Relaxed structures: Ga3P2As

Films of Ga3P2As with (100) faces were cut to different thicknesses. Each has the bulk's composition, and bare surfaces. Indices refer to the conventional cell of the ordered crystal (Imm2). On the cubic axes of the simpler crystal in which P and As aren't told apart, (100) is of the type {110}. The in-plane lattice was held at the bulk's, and all atoms relaxed.

The (100) surface of Ga3P2As (Imm2), 3.9 Å film, relaxed in PBEsol (Quantum ESPRESSO):
12
Lattice="11.6908 0 0 0 5.51 0 0 0 14.9479" pbc="T T F"
As 0 3.922 6.158
P 3.915 3.922 6.34
P 7.776 3.922 6.34
Ga 1.977 2.953 7.181
Ga 5.845 2.99 7.247
Ga 9.714 2.953 7.181
Ga 0 0.235 7.7
Ga 3.868 0.198 7.767
Ga 7.822 0.198 7.767
P 1.931 1.167 8.608
P 9.76 1.167 8.608
As 5.845 1.167 8.79

The (100) surface of Ga3P2As (Imm2), 5.8 Å film, relaxed in PBEsol (Quantum ESPRESSO):
18
Lattice="11.6908 0 0 0 5.51 0 0 0 16.8957" pbc="T T F"
As 0 4.161 6.217
P 3.886 4.147 6.309
P 7.805 4.147 6.309
Ga 5.845 3.018 6.843
Ga 1.986 2.928 6.862
Ga 9.705 2.928 6.862
P 1.95 1.179 8.448
As 5.845 1.176 8.448
P 9.741 1.179 8.448
Ga 3.845 5.241 8.448
Ga 7.846 5.241 8.448
Ga 0 5.311 8.448
Ga 1.986 2.928 10.033
Ga 9.705 2.928 10.033
Ga 5.845 3.018 10.053
P 3.886 4.147 10.587
P 7.805 4.147 10.587
As 0 4.161 10.679

The (100) surface of Ga3P2As (Imm2), 7.8 Å film, relaxed in PBEsol (Quantum ESPRESSO):
24
Lattice="11.6908 0 0 0 5.51 0 0 0 18.8436" pbc="T T F"
As 0 4.15 6.188
P 3.89 4.153 6.304
P 7.8 4.153 6.304
Ga 5.845 3.066 6.938
Ga 1.989 2.991 6.962
Ga 9.702 2.991 6.962
Ga 3.85 5.337 8.349
Ga 7.841 5.337 8.349
Ga 0 5.425 8.303
P 1.955 1.241 8.495
As 5.845 1.242 8.502
P 9.736 1.241 8.495
As 0 3.997 10.341
P 3.89 3.996 10.349
P 7.8 3.996 10.349
Ga 1.996 2.582 10.494
Ga 9.695 2.582 10.494
Ga 5.845 2.67 10.54
Ga 3.857 0.236 11.881
Ga 7.834 0.236 11.881
Ga 0 0.311 11.906
P 1.955 1.398 12.539
P 9.736 1.398 12.539
As 5.845 1.395 12.656
